Relaxed structures: Ti2NbTa2C5

Biaxial strain was applied to Ti2NbTa2C5 in the (0001) plane. Positive strain is tensile. The atoms and the rest of the lattice relaxed, so that the only stress is the imposed one.

Ti2NbTa2C5 (R3m), -0.5% biaxial strain in the (0001) plane, relaxed in PBE (VASP):
{"group": "R3m", "cell": {"a": 3.118, "c": 38.388}, "sites": [["C", "3a", 0, 0, 0.002], ["C", "3a", 0, 0, 0.1992], ["C", "3a", 0, 0, 0.4001], ["C", "3a", 0, 0, 0.6005], ["C", "3a", 0, 0, 0.7983], ["Nb", "3a", 0, 0, 0.3016], ["Ta", "3a", 0, 0, 0.4984], ["Ta", "3a", 0, 0, 0.9002], ["Ti", "3a", 0, 0, 0.0986], ["Ti", "3a", 0, 0, 0.7013]]}

Ti2NbTa2C5 (R3m), -1% biaxial strain in the (0001) plane, relaxed in PBE (VASP):
{"group": "R3m", "cell": {"a": 3.102, "c": 38.511}, "sites": [["C", "3a", 0, 0, 0.2017], ["C", "3a", 0, 0, 0.3995], ["C", "3a", 0, 0, 0.5999], ["C", "3a", 0, 0, 0.8008], ["C", "3a", 0, 0, 0.998], ["Nb", "3a", 0, 0, 0.6984], ["Ta", "3a", 0, 0, 0.0998], ["Ta", "3a", 0, 0, 0.5016], ["Ti", "3a", 0, 0, 0.2987], ["Ti", "3a", 0, 0, 0.9014]]}

Ti2NbTa2C5 (R3m), -1.5% biaxial strain in the (0001) plane, relaxed in PBE (VASP):
{"group": "R3m", "cell": {"a": 3.087, "c": 38.635}, "sites": [["C", "3a", 0, 0, 0.2018], ["C", "3a", 0, 0, 0.3995], ["C", "3a", 0, 0, 0.5999], ["C", "3a", 0, 0, 0.8008], ["C", "3a", 0, 0, 0.9979], ["Nb", "3a", 0, 0, 0.6984], ["Ta", "3a", 0, 0, 0.0999], ["Ta", "3a", 0, 0, 0.5017], ["Ti", "3a", 0, 0, 0.2987], ["Ti", "3a", 0, 0, 0.9014]]}

Ti2NbTa2C5 (R3m), -1.5% biaxial strain in the (0001) plane, other dimensions held, relaxed in PBE (VASP):
{"group": "R3m", "cell": {"a": 3.087, "c": 38.266}, "sites": [["C", "3a", 0, 0, 0.2019], ["C", "3a", 0, 0, 0.3994], ["C", "3a", 0, 0, 0.6], ["C", "3a", 0, 0, 0.8008], ["C", "3a", 0, 0, 0.9978], ["Nb", "3a", 0, 0, 0.6983], ["Ta", "3a", 0, 0, 0.0998], ["Ta", "3a", 0, 0, 0.5017], ["Ti", "3a", 0, 0, 0.2987], ["Ti", "3a", 0, 0, 0.9015]]}
